Relaxed structures: LiC2HO2

Films of LiC2HO2 with (010) faces were cut to different thicknesses. Each has the bulk's composition, and bare surfaces. The in-plane lattice was held at the bulk's, and all atoms relaxed.

The (010) surface of LiC2HO2 (P-1), 4.7 Å film, relaxed in PBEsol (VASP):
12
Lattice="3.3255 -0.0001 0 -0.5325 7.436 0 0 0 16.078" pbc="T T F"
H 2.021 1.264 6.551
Li 0.751 5.359 6.765
O 2.392 6.343 6.902
O 0.992 3.55 7.147
C 2.148 1.547 7.6
C 1.673 2.893 7.989
C 2.633 6.782 8.089
C 2.69 0.692 8.478
O -0.011 6.126 8.931
O 1.914 3.333 9.176
Li 0.23 4.317 9.313
H 2.818 0.976 9.527

The (010) surface of LiC2HO2 (P-1), 9.4 Å film, relaxed in PBEsol (VASP):
24
Lattice="3.3255 -0.0001 0 -0.5325 7.436 0 0 0 20.7835" pbc="T T F"
H 2.172 1.157 6.508
O 1.082 3.447 6.807
Li 0.802 5.289 6.806
O 2.463 6.235 7.142
C 2.169 1.503 7.546
C 1.64 2.873 7.782
C 2.584 6.776 8.3
C 2.599 0.705 8.534
O 1.74 3.388 8.958
O -0.154 6.19 9.265
H 2.592 1.053 9.574
Li 0.065 4.231 9.613
H 1.34 2.307 11.209
Li 0.01 6.565 11.171
O 0.229 4.606 11.519
O 1.66 7.408 11.826
C 1.333 2.654 12.249
C 0.816 4.02 12.484
C 2.292 0.486 13.002
C 1.763 1.857 13.237
O 0.937 4.56 13.641
Li 2.598 5.507 13.978
O 2.318 7.349 13.976
H 1.761 2.202 14.276

The (010) surface of LiC2HO2 (P-1), 14.1 Å film, relaxed in PBEsol (VASP):
36
Lattice="3.3255 -0.0001 0 -0.5325 7.436 0 0 0 25.489" pbc="T T F"
H 2.195 1.143 6.488
O 1.113 3.44 6.772
Li 0.835 5.285 6.787
O 2.497 6.227 7.141
C 2.192 1.495 7.524
C 1.664 2.868 7.751
C 2.607 6.773 8.297
C 2.62 0.705 8.518
O 1.76 3.387 8.926
O -0.145 6.192 9.272
H 2.614 1.062 9.555
Li 0.086 4.227 9.586
H 1.374 2.31 11.203
Li -0.016 6.513 11.197
O 0.233 4.585 11.484
O 1.648 7.388 11.848
C 1.319 2.644 12.247
C 0.778 4.007 12.477
C 2.248 0.472 13.012
C 1.707 1.836 13.242
O 0.846 4.527 13.641
O 2.26 7.33 14.005
H 1.653 2.169 14.286
Li 2.509 5.402 14.292
Li 2.94 0.252 15.903
H 0.412 3.417 15.934
O 2.639 5.723 16.217
O 1.266 1.093 16.563
C 0.406 3.775 16.971
C -0.113 5.142 17.192
C 1.362 1.611 17.738
C 0.835 2.984 17.965
O -0.003 5.688 18.348
O 1.914 1.039 18.717
Li 1.659 6.63 18.702
H 0.831 3.336 19.001
